Computed properties of NaHg3O2 (Pmma)

This crystal was derived from InCu3O2 (Pmma; itself made from Cu2O by substitution) by replacing Cu by Hg, then replacing In by Tl, then replacing Tl by Na.

Structure relaxed by PBE+D3(BJ) in the program Quantum ESPRESSO.

Computing times, on virtual CPUs of a shared server
Method | k-points | One run
PBE+D3(BJ) (Quantum ESPRESSO) | 4×5×5 | 1.8 min on 6 CPUs
One run is the wall time to compute the 12-atom cell from scratch, at fixed geometry with those k-points, plus any analysis of its bands, orbitals and charges, which differs between methods.

An atom moved by 1.0 Å as the cell relaxed, so its bonds may not be those that it was built with. The cell's proportions changed by 56% as it relaxed. A machine-learned potential finds that this structure, once disturbed, distorts and gains at least 150 meV per atom. The density of states is a broadened average over interpolated bands, and can be 20% or more from the value at the Fermi level itself.

Method | Formation energy (eV/atom) | Volume per atom (Å³) | Density of states within 0.4 eV of E_F (states/eV per atom)
PBE+D3(BJ) | −0.304 | 19.64 | 0.39

It has no band gap in PBE+D3(BJ), and the states at the Fermi level are mainly O p and Hg s. Local-orbital PBE+D3 in the program CP2K has no result, as its cell changes shape by over a third as it relaxes.

Orthorhombic, Pmma (No. 51), with a = 6.670 Å, b = 7.424 Å, c = 4.760 Å
O 2f (1/4, 1/2, 0.227), 2e (1/4, 0, 0.177)
Hg 2d (0, 1/2, 1/2), 4k (3/4, 0.245, 0.098)
Na 2c (0, 0, 1/2)